Relaxed structures: C2H6O6

Hydrostatic pressure was applied to C2H6O6. The atoms and the lattice relaxed at each pressure.

C2H6O6 (P21/c), relaxed in HSE06+D3 (VASP) (doubtful: two programs disagree under rVV10):
{"group": "P2_1/c", "cell": {"a": 5.785, "b": 3.545, "c": 11.614, "beta": 105.17}, "sites": [["C", "4e", 0.1013, 0.0559, 0.055], ["H", "4e", 0.2464, 0.0381, 0.2559], ["H", "4e", 0.3024, 0.1952, 0.4018], ["H", "4e", 0.4902, 0.0594, 0.6296], ["O", "4e", 0.0763, 0.5476, 0.6538], ["O", "4e", 0.2727, 0.2401, 0.0359], ["O", "4e", 0.3763, 0.1214, 0.3361]]}

C2H6O6 (P21/c), relaxed in optPBE-vdW (VASP) (doubtful: it relaxed to a cell whose proportions differ from the given one's by over 8%):
{"group": "P2_1/c", "cell": {"a": 6.214, "b": 3.471, "c": 11.803, "beta": 104.34}, "sites": [["C", "4e", 0.0974, 0.0564, 0.0524], ["H", "4e", 0.2034, 0.0174, 0.2262], ["H", "4e", 0.3112, 0.1921, 0.392], ["H", "4e", 0.4943, 0.553, 0.8527], ["O", "4e", 0.068, 0.5595, 0.6524], ["O", "4e", 0.2591, 0.2401, 0.0363], ["O", "4e", 0.3716, 0.1305, 0.324]]}

C2H6O6 (P21/c), relaxed in vdW-DF-cx (SIESTA) (doubtful: it relaxed to a cell whose proportions differ from the given one's by over 8%):
{"group": "P2_1/c", "cell": {"a": 5.889, "b": 3.341, "c": 11.574, "beta": 104.57}, "sites": [["C", "4e", 0.1016, 0.0557, 0.0553], ["H", "4e", 0.2454, 0.0403, 0.2528], ["H", "4e", 0.3034, 0.2033, 0.4029], ["H", "4e", 0.4866, 0.0525, 0.632], ["O", "4e", 0.0758, 0.557, 0.6564], ["O", "4e", 0.2753, 0.2492, 0.035], ["O", "4e", 0.3795, 0.1452, 0.3333]]}

C2H6O6 (P21/c), at 1.5 GPa, relaxed in HSE06+D3 (VASP) (doubtful: two programs disagree under rVV10):
{"group": "P2_1/c", "cell": {"a": 5.802, "b": 3.353, "c": 11.514, "beta": 104.45}, "sites": [["C", "4e", 0.1016, 0.05, 0.0551], ["H", "4e", 0.2456, 0.0279, 0.2559], ["H", "4e", 0.3029, 0.1985, 0.4017], ["H", "4e", 0.491, 0.0683, 0.631], ["O", "4e", 0.0742, 0.5604, 0.6541], ["O", "4e", 0.2765, 0.2339, 0.0356], ["O", "4e", 0.3753, 0.1204, 0.3344]]}

C2H6O6 (P21/c), at 1.5 GPa, relaxed in rVV10 (our DFT code) (doubtful: two programs disagree under rVV10):
{"group": "P2_1/c", "cell": {"a": 5.849, "b": 3.319, "c": 11.573, "beta": 103.72}, "sites": [["C", "4e", 0.1003, 0.0496, 0.0551], ["H", "4e", 0.2445, 0.0325, 0.2545], ["H", "4e", 0.3037, 0.2043, 0.4004], ["H", "4e", 0.4913, 0.0633, 0.6349], ["O", "4e", 0.0698, 0.563, 0.6546], ["O", "4e", 0.2773, 0.2364, 0.0362], ["O", "4e", 0.3773, 0.1348, 0.3315]]}

C2H6O6 (P21/c), at 1.5 GPa, relaxed in r2SCAN+D3(BJ) (our DFT code) (doubtful: two programs disagree under rVV10):
{"group": "P2_1/c", "cell": {"a": 5.793, "b": 3.285, "c": 11.468, "beta": 103.9}, "sites": [["C", "4e", 0.1009, 0.0519, 0.0552], ["H", "4e", 0.242, 0.0356, 0.2521], ["H", "4e", 0.3033, 0.207, 0.3986], ["H", "4e", 0.4921, 0.0569, 0.6361], ["O", "4e", 0.0706, 0.5612, 0.6546], ["O", "4e", 0.2764, 0.2401, 0.0361], ["O", "4e", 0.3765, 0.1391, 0.3301]]}

C2H6O6 (P21/c), at 1.5 GPa, relaxed in optPBE-vdW (VASP):
{"group": "P2_1/c", "cell": {"a": 5.9, "b": 3.342, "c": 11.617, "beta": 104.24}, "sites": [["C", "4e", 0.1005, 0.0517, 0.0548], ["H", "4e", 0.2406, 0.0339, 0.2514], ["H", "4e", 0.303, 0.2034, 0.399], ["H", "4e", 0.4938, 0.0598, 0.6358], ["O", "4e", 0.0716, 0.5592, 0.6546], ["O", "4e", 0.2753, 0.2379, 0.0359], ["O", "4e", 0.3751, 0.1343, 0.3308]]}

C2H6O6 (P21/c), at 3 GPa, relaxed in HSE06+D3 (VASP) (doubtful: two programs disagree under rVV10):
{"group": "P2_1/c", "cell": {"a": 5.792, "b": 3.243, "c": 11.39, "beta": 103.62}, "sites": [["C", "4e", 0.1016, 0.0437, 0.0552], ["H", "4e", 0.2445, 0.0168, 0.256], ["H", "4e", 0.3046, 0.1992, 0.4018], ["H", "4e", 0.4915, 0.0788, 0.6326], ["O", "4e", 0.0715, 0.5729, 0.6547], ["O", "4e", 0.2798, 0.2259, 0.0355], ["O", "4e", 0.3754, 0.116, 0.3329]]}

C2H6O6 (P21/c), at 3 GPa, relaxed in rVV10 (our DFT code) (doubtful: two programs disagree under rVV10):
{"group": "P2_1/c", "cell": {"a": 5.837, "b": 3.214, "c": 11.454, "beta": 102.95}, "sites": [["C", "4e", 0.1005, 0.0428, 0.0552], ["H", "4e", 0.2437, 0.0206, 0.2547], ["H", "4e", 0.3057, 0.2053, 0.4006], ["H", "4e", 0.4917, 0.0751, 0.6363], ["O", "4e", 0.0676, 0.5759, 0.6551], ["O", "4e", 0.281, 0.2268, 0.036], ["O", "4e", 0.3776, 0.1295, 0.33]]}

C2H6O6 (P21/c), at 3 GPa, relaxed in r2SCAN+D3(BJ) (our DFT code) (doubtful: two programs disagree under rVV10):
{"group": "P2_1/c", "cell": {"a": 5.778, "b": 3.183, "c": 11.362, "beta": 103.18}, "sites": [["C", "4e", 0.1011, 0.0456, 0.0553], ["H", "4e", 0.2417, 0.0251, 0.2527], ["H", "4e", 0.3051, 0.2081, 0.3991], ["H", "4e", 0.4924, 0.0682, 0.6372], ["O", "4e", 0.0684, 0.5728, 0.655], ["O", "4e", 0.2802, 0.2312, 0.036], ["O", "4e", 0.3768, 0.1344, 0.329]]}

C2H6O6 (P21/c), at 3 GPa, relaxed in optPBE-vdW (VASP):
{"group": "P2_1/c", "cell": {"a": 5.871, "b": 3.24, "c": 11.512, "beta": 103.47}, "sites": [["C", "4e", 0.1007, 0.0459, 0.0549], ["H", "4e", 0.2412, 0.0242, 0.2525], ["H", "4e", 0.3047, 0.2046, 0.3995], ["H", "4e", 0.4933, 0.0705, 0.6366], ["O", "4e", 0.0693, 0.5702, 0.655], ["O", "4e", 0.2792, 0.2303, 0.0358], ["O", "4e", 0.3758, 0.1301, 0.3298]]}

C2H6O6 (P21/c), at 6 GPa, relaxed in HSE06+D3 (VASP) (doubtful: two programs disagree under rVV10):
{"group": "P2_1/c", "cell": {"a": 5.782, "b": 3.097, "c": 11.116, "beta": 102.04}, "sites": [["C", "4e", 0.1023, 0.0244, 0.0554], ["H", "4e", 0.2426, 0.5208, 0.7565], ["H", "4e", 0.3083, 0.1927, 0.4022], ["H", "4e", 0.4937, 0.1146, 0.6344], ["O", "4e", 0.0679, 0.6102, 0.6554], ["O", "4e", 0.2867, 0.1961, 0.0352], ["O", "4e", 0.3752, 0.0897, 0.3306]]}

C2H6O6 (P21/c), at 6 GPa, relaxed in rVV10 (our DFT code) (doubtful: two programs disagree under rVV10):
{"group": "P2_1/c", "cell": {"a": 5.824, "b": 3.078, "c": 11.195, "beta": 101.5}, "sites": [["C", "4e", 0.1015, 0.0225, 0.0553], ["H", "4e", 0.2421, 0.5186, 0.7556], ["H", "4e", 0.3091, 0.1978, 0.4012], ["H", "4e", 0.4939, 0.1122, 0.6376], ["O", "4e", 0.0648, 0.6143, 0.6557], ["O", "4e", 0.2884, 0.1944, 0.0356], ["O", "4e", 0.3771, 0.1014, 0.328]]}

C2H6O6 (P21/c), at 6 GPa, relaxed in r2SCAN+D3(BJ) (our DFT code) (doubtful: two programs disagree under rVV10):
{"group": "P2_1/c", "cell": {"a": 5.769, "b": 3.052, "c": 11.092, "beta": 101.63}, "sites": [["C", "4e", 0.1023, 0.0231, 0.0555], ["H", "4e", 0.2409, 0.5177, 0.7545], ["H", "4e", 0.3089, 0.1986, 0.4005], ["H", "4e", 0.4946, 0.1092, 0.638], ["O", "4e", 0.0657, 0.6148, 0.6556], ["O", "4e", 0.2882, 0.1953, 0.0356], ["O", "4e", 0.3763, 0.1024, 0.3276]]}

C2H6O6 (P21/c), at 6 GPa, relaxed in optPBE-vdW (VASP):
{"group": "P2_1/c", "cell": {"a": 5.86, "b": 3.098, "c": 11.206, "beta": 101.69}, "sites": [["C", "4e", 0.102, 0.0209, 0.055], ["H", "4e", 0.2408, 0.526, 0.7545], ["H", "4e", 0.3084, 0.1918, 0.4008], ["H", "4e", 0.4956, 0.1183, 0.6371], ["O", "4e", 0.0666, 0.6178, 0.6556], ["O", "4e", 0.2878, 0.1908, 0.0352], ["O", "4e", 0.3754, 0.0913, 0.3283]]}

C2H6O6 (P21/c), at 6 GPa, relaxed in vdW-DF-cx (SIESTA):
{"group": "P2_1/c", "cell": {"a": 5.822, "b": 2.99, "c": 11.102, "beta": 101.54}, "sites": [["C", "4e", 0.103, 0.0194, 0.0558], ["H", "4e", 0.2418, 0.5258, 0.7544], ["H", "4e", 0.3086, 0.1991, 0.4033], ["H", "4e", 0.4914, 0.1194, 0.6357], ["O", "4e", 0.0661, 0.623, 0.6577], ["O", "4e", 0.2918, 0.1921, 0.0347], ["O", "4e", 0.3783, 0.1036, 0.3281]]}
